Relaxed structures: Pb2ZrTiO6

The amount of P in Pb2ZrTiO6 was varied, by putting it in place of one O atom (next to 2 Zr) in cells of 20 and 10 atoms. In each cell the atoms and the lattice relaxed.

P substituting for O (next to 2 Zr) in Pb2ZrTiO6 (Pmm2), 8.33% P, spin-polarized, relaxed in PBE (VASP):
20
Lattice="-4.8193 -0.0015 -3.9678 4.9303 0.0008 -4.0883 -0.002 -7.9405 -0.0006" pbc="T T T"
P -0.086 -0.005 -6.262
O 2.39 -5.859 -6.153
O -0.369 -3.979 -6.179
O 2.39 -2.096 -6.159
Pb 0.599 -5.812 -4.442
Pb 0.599 -2.138 -4.442
O 2.319 -3.975 -4.205
O 2.148 -0.011 -4.233
Pb -4.203 -5.77 -4.072
O -2.524 -3.981 -4.058
Pb -4.199 -2.181 -4.064
O -2.579 -0.008 -4.094
Ti 2.656 -3.976 -2.284
O 2.058 -5.825 -2.151
Zr 2.106 -0.007 -2.187
Ti -1.988 -3.979 -2.144
O -0.254 -3.979 -2.056
O 2.062 -2.129 -2.147
Zr -2.077 -0.007 -2.109
O -0.07 -0.007 -2.073

P substituting for O (next to 2 Zr) in Pb2ZrTiO6 (Pmm2), 16.7% P, spin-polarized, relaxed in PBE (VASP):
10
Lattice="-5.6214 0 0.0288 0.0243 0 -3.8627 0 -7.8472 0" pbc="T T T"
P -0.202 -7.842 -2.092
Zr -2.768 -7.842 -2.049
O -3.121 -5.775 -2.043
Ti -2.409 -3.919 -2.046
O -0.657 -3.919 -2.029
O -3.121 -2.062 -2.043
O -3.379 -7.842 -0.12
Pb -4.821 -5.696 -0.144
O -2.996 -3.919 -0.114
Pb -4.821 -2.141 -0.144
